Relaxed structures: Y2Sc2InN5

In Y2Sc2InN5, a fraction x of the Y atoms was replaced by Lu. Every composition used one cell of 20 atoms with 4 of these sites, and the atoms and the lattice relaxed.

Y2Sc2InN5 (C2), relaxed in HSE06 (VASP):
{"group": "C2", "cell": {"a": 5.705, "b": 16.658, "c": 5.738, "beta": 109.45}, "sites": [["In", "2a", 0, 0.1978, 0], ["In", "2b", 0, 0.3026, 0.5], ["N", "4c", 0.2483, 0.5921, 0.7482], ["N", "4c", 0.2484, 0.3041, 0.2516], ["N", "4c", 0.2492, 0.9045, 0.2492], ["N", "4c", 0.2495, 0.1989, 0.7519], ["N", "4c", 0.2496, 0.9923, 0.7498], ["Sc", "2a", 0, 0.3992, 0], ["Sc", "2a", 0, 0.9963, 0], ["Sc", "2b", 0, 0.4943, 0.5], ["Sc", "2b", 0, 0.9011, 0.5], ["Y", "2a", 0, 0.595, 0], ["Y", "2a", 0, 0.802, 0], ["Y", "2b", 0, 0.0963, 0.5], ["Y", "2b", 0, 0.6999, 0.5]]}

Y3LuSc4In2N10 (C2), relaxed in PBEsol (VASP):
{"group": "C2", "cell": {"a": 5.675, "b": 16.54, "c": 5.709, "beta": 109.54}, "sites": [["In", "2a", 0, 0.1975, 0], ["In", "2b", 0, 0.3026, 0.5], ["Lu", "2b", 0, 0.6997, 0.5], ["N", "4c", 0.2452, 0.6986, 0.2521], ["N", "4c", 0.246, 0.5928, 0.7456], ["N", "4c", 0.2486, 0.9052, 0.2478], ["N", "4c", 0.249, 0.803, 0.7471], ["N", "4c", 0.2496, 0.992, 0.7502], ["Sc", "2a", 0, 0.3996, 0], ["Sc", "2a", 0, 0.996, 0], ["Sc", "2b", 0, 0.4953, 0.5], ["Sc", "2b", 0, 0.9006, 0.5], ["Y", "2a", 0, 0.5957, 0], ["Y", "2a", 0, 0.8016, 0], ["Y", "2b", 0, 0.0968, 0.5]]}

Y3LuSc4In2N10 (C2), relaxed in r2SCAN (VASP):
{"group": "C2", "cell": {"a": 5.719, "b": 16.647, "c": 5.748, "beta": 109.53}, "sites": [["In", "2a", 0, 0.198, 0], ["In", "2b", 0, 0.3022, 0.5], ["Lu", "2b", 0, 0.6996, 0.5], ["N", "4c", 0.2468, 0.699, 0.2519], ["N", "4c", 0.2468, 0.5934, 0.7466], ["N", "4c", 0.2493, 0.9049, 0.2488], ["N", "4c", 0.2495, 0.992, 0.7503], ["N", "4c", 0.2496, 0.3026, 0.2531], ["Sc", "2a", 0, 0.3993, 0], ["Sc", "2a", 0, 0.9962, 0], ["Sc", "2b", 0, 0.4949, 0.5], ["Sc", "2b", 0, 0.9006, 0.5], ["Y", "2a", 0, 0.5956, 0], ["Y", "2a", 0, 0.8015, 0], ["Y", "2b", 0, 0.0969, 0.5]]}

YLuSc2InN5 (C2), relaxed in PBEsol (VASP):
{"group": "C2", "cell": {"a": 5.651, "b": 16.491, "c": 5.689, "beta": 109.5}, "sites": [["In", "2a", 0, 0.1976, 0], ["In", "2b", 0, 0.3027, 0.5], ["Lu", "2a", 0, 0.8023, 0], ["Lu", "2b", 0, 0.0955, 0.5], ["N", "4c", 0.2466, 0.8048, 0.7523], ["N", "4c", 0.2473, 0.9034, 0.2459], ["N", "4c", 0.2477, 0.9937, 0.7472], ["N", "4c", 0.2488, 0.1988, 0.7507], ["N", "4c", 0.2498, 0.5912, 0.7445], ["Sc", "2a", 0, 0.3989, 0], ["Sc", "2a", 0, 0.996, 0], ["Sc", "2b", 0, 0.4951, 0.5], ["Sc", "2b", 0, 0.9008, 0.5], ["Y", "2a", 0, 0.5955, 0], ["Y", "2b", 0, 0.7001, 0.5]]}

YLuSc2InN5 (C2), relaxed in r2SCAN (VASP):
{"group": "C2", "cell": {"a": 5.695, "b": 16.594, "c": 5.727, "beta": 109.5}, "sites": [["In", "2a", 0, 0.198, 0], ["In", "2b", 0, 0.3023, 0.5], ["Lu", "2a", 0, 0.8023, 0], ["Lu", "2b", 0, 0.0958, 0.5], ["N", "4c", 0.2476, 0.1992, 0.751], ["N", "4c", 0.2477, 0.9936, 0.7471], ["N", "4c", 0.248, 0.903, 0.2469], ["N", "4c", 0.2481, 0.8044, 0.7522], ["N", "4c", 0.2494, 0.0918, 0.2545], ["Sc", "2a", 0, 0.3986, 0], ["Sc", "2a", 0, 0.9962, 0], ["Sc", "2b", 0, 0.4949, 0.5], ["Sc", "2b", 0, 0.9009, 0.5], ["Y", "2a", 0, 0.5955, 0], ["Y", "2b", 0, 0.7001, 0.5]]}

YLu3Sc4In2N10 (C2), relaxed in PBEsol (VASP):
{"group": "C2", "cell": {"a": 5.631, "b": 16.447, "c": 5.665, "beta": 109.38}, "sites": [["In", "2a", 0, 0.197, 0], ["In", "2b", 0, 0.3029, 0.5], ["Lu", "2a", 0, 0.5949, 0], ["Lu", "2a", 0, 0.8018, 0], ["Lu", "2b", 0, 0.0958, 0.5], ["N", "4c", 0.2469, 0.9034, 0.2463], ["N", "4c", 0.2471, 0.805, 0.7514], ["N", "4c", 0.2475, 0.5914, 0.747], ["N", "4c", 0.2489, 0.6973, 0.2463], ["N", "4c", 0.2498, 0.9948, 0.7495], ["Sc", "2a", 0, 0.3995, 0], ["Sc", "2a", 0, 0.9965, 0], ["Sc", "2b", 0, 0.4958, 0.5], ["Sc", "2b", 0, 0.9011, 0.5], ["Y", "2b", 0, 0.6995, 0.5]]}

YLu3Sc4In2N10 (C2), relaxed in r2SCAN (VASP):
{"group": "C2", "cell": {"a": 5.678, "b": 16.557, "c": 5.706, "beta": 109.39}, "sites": [["In", "2a", 0, 0.1974, 0], ["In", "2b", 0, 0.3025, 0.5], ["Lu", "2a", 0, 0.5949, 0], ["Lu", "2a", 0, 0.8017, 0], ["Lu", "2b", 0, 0.096, 0.5], ["N", "4c", 0.2475, 0.903, 0.2473], ["N", "4c", 0.2483, 0.5919, 0.748], ["N", "4c", 0.2486, 0.8045, 0.7513], ["N", "4c", 0.2498, 0.1977, 0.754], ["N", "4c", 0.2498, 0.9948, 0.7494], ["Sc", "2a", 0, 0.3992, 0], ["Sc", "2a", 0, 0.9968, 0], ["Sc", "2b", 0, 0.4955, 0.5], ["Sc", "2b", 0, 0.901, 0.5], ["Y", "2b", 0, 0.6994, 0.5]]}

Lu2Sc2InN5 (C2), relaxed in PBEsol (VASP):
{"group": "C2", "cell": {"a": 5.624, "b": 16.362, "c": 5.652, "beta": 109.46}, "sites": [["In", "2a", 0, 0.1972, 0], ["In", "2b", 0, 0.3024, 0.5], ["Lu", "2a", 0, 0.5956, 0], ["Lu", "2a", 0, 0.801, 0], ["Lu", "2b", 0, 0.0967, 0.5], ["Lu", "2b", 0, 0.6992, 0.5], ["N", "4c", 0.2455, 0.6975, 0.2498], ["N", "4c", 0.2461, 0.8033, 0.7499], ["N", "4c", 0.2464, 0.5929, 0.7458], ["N", "4c", 0.2471, 0.9036, 0.2461], ["N", "4c", 0.2498, 0.9946, 0.7499], ["Sc", "2a", 0, 0.3994, 0], ["Sc", "2a", 0, 0.9967, 0], ["Sc", "2b", 0, 0.4962, 0.5], ["Sc", "2b", 0, 0.9005, 0.5]]}

Lu2Sc2InN5 (C2), relaxed in r2SCAN (VASP):
{"group": "C2", "cell": {"a": 5.666, "b": 16.468, "c": 5.691, "beta": 109.46}, "sites": [["In", "2a", 0, 0.1975, 0], ["In", "2b", 0, 0.3019, 0.5], ["Lu", "2a", 0, 0.5958, 0], ["Lu", "2a", 0, 0.8008, 0], ["Lu", "2b", 0, 0.0967, 0.5], ["Lu", "2b", 0, 0.6993, 0.5], ["N", "4c", 0.247, 0.6978, 0.2496], ["N", "4c", 0.2471, 0.5934, 0.7467], ["N", "4c", 0.2474, 0.8029, 0.7497], ["N", "4c", 0.2478, 0.9032, 0.247], ["N", "4c", 0.2498, 0.9946, 0.7499], ["Sc", "2a", 0, 0.3992, 0], ["Sc", "2a", 0, 0.9968, 0], ["Sc", "2b", 0, 0.4961, 0.5], ["Sc", "2b", 0, 0.9005, 0.5]]}
